Computed properties of Ta3Nb3C2N4 (P-3m1)

The starting structure is that of NbN (Fm-3m), with 1/3 of the N replaced by C and 1/2 of the Nb replaced by Ta in one ordered arrangement.

Method
PBEsol: plane-wave DFT (VASP), gave the structure
MACE-MPA-0: machine-learned potential, relaxed for itself

Computing times, on virtual CPUs of a shared server
Method | k-points | One run
PBEsol (VASP) | 11×11×2 | not given
rSCAN (GPAW) | 11×11×2 | 4.7 min on 8 CPUs
MACE-MPA-0 | n/a | under 1 s on 1 CPU
One run is the wall time to compute the 12-atom cell from scratch, at fixed geometry with those k-points, plus any analysis of its bands, orbitals and charges, which differs between methods.

A machine-learned potential finds that this structure, once disturbed, distorts and gains at least 45 meV per atom. The density of states is a broadened average over interpolated bands, and can be 20% or more from the value at the Fermi level itself. The formation energy's elemental references include diamond-cubic C.

Properties
Method | Formation energy (eV/atom) | Volume per atom (Å³) | Density of states within 0.4 eV of E_F (states/eV per atom)
PBEsol | −0.961 | 10.69 | 0.41
MACE-MPA-0 | −0.806 | 11.15 | n/a

It has no band gap in PBEsol, and the states at the Fermi level are mainly Ta d and Nb d.

Stability
At 0 K, MACE-MPA-0 finds it unstable, with imaginary vibration at the zone centre (down to 56i cm⁻¹).

Structure
data_Ta3Nb3C2N4
_symmetry_space_group_name_H-M 'P-3m1'
_symmetry_Int_Tables_number 164
_cell_length_a 3.114
_cell_length_b 3.114
_cell_length_c 15.269
_cell_angle_alpha 90
_cell_angle_beta 90
_cell_angle_gamma 120
loop_
_atom_site_label
_atom_site_fract_x
_atom_site_fract_y
_atom_site_fract_z
C1 0.6667 0.3333 0.0852
N1 0.3333 0.6667 0.4185
N2 0 0 0.2563
Nb1 0.3333 0.6667 0.1667
Nb2 0 0 0
Ta1 0.6667 0.3333 0.3347
Ta2 0 0 0.5